Relaxed structures: MgCdZn2O4

Films of MgCdZn2O4 with (010) faces were cut to different thicknesses. Each has the bulk's composition, and bare surfaces. Indices refer to the conventional cell of the ordered crystal (Amm2). The in-plane lattice was held at the bulk's, and all atoms relaxed.

The (010) surface of MgCdZn2O4 (Amm2), 3.9 Å film, relaxed in PBEsol (GPAW):
8
Lattice="8.2474 0 0 0 3.3159 0 0 0 15.9685" pbc="T T F"
Zn 8.146 0 6.647
O 4.283 1.658 6.581
O 1.27 0 7.984
O 6.756 0 7.984
Cd 2.751 1.658 7.984
Mg 5.602 1.658 7.984
Zn 8.146 0 9.321
O 4.283 1.658 9.388

The (010) surface of MgCdZn2O4 (Amm2), 7.9 Å film, relaxed in PBEsol (GPAW):
16
Lattice="8.2474 0 0 0 3.3159 0 0 0 19.8952" pbc="T T F"
O 4.482 1.658 6.484
Zn 7.973 0 6.8
Cd 2.725 1.658 7.493
O 1.315 0 7.779
Mg 5.58 1.658 8.056
O 6.686 0 8.153
Zn 0.017 0 9.472
O 4.211 1.658 9.491
Zn 4.141 0 10.423
O 0.088 1.658 10.405
O 2.562 0 11.742
Mg 1.456 1.658 11.839
O 5.438 0 12.116
Cd 6.849 1.658 12.402
Zn 3.849 0 13.095
O 0.359 1.658 13.411

The (010) surface of MgCdZn2O4 (Amm2), 11.8 Å film, relaxed in PBEsol (GPAW):
24
Lattice="8.2474 0 0 0 3.3159 0 0 0 23.8218" pbc="T T F"
O 4.596 1.658 6.562
Zn 7.811 0 6.858
Cd 2.749 1.658 7.458
O 1.271 0 7.659
Mg 5.55 1.658 8.235
O 6.685 0 8.362
Zn 0.189 0 9.443
O 4.022 1.658 9.488
O 0.259 1.658 10.43
Zn 4.005 0 10.494
O 2.598 0 11.911
O 5.453 0 11.911
Mg 1.609 1.658 11.911
Cd 6.787 1.658 11.911
Zn 4.005 0 13.328
O 0.259 1.658 13.391
O 4.022 1.658 14.333
Zn 0.189 0 14.378
O 6.685 0 15.459
Mg 5.55 1.658 15.587
O 1.271 0 16.162
Cd 2.749 1.658 16.364
Zn 7.811 0 16.964
O 4.596 1.658 17.26
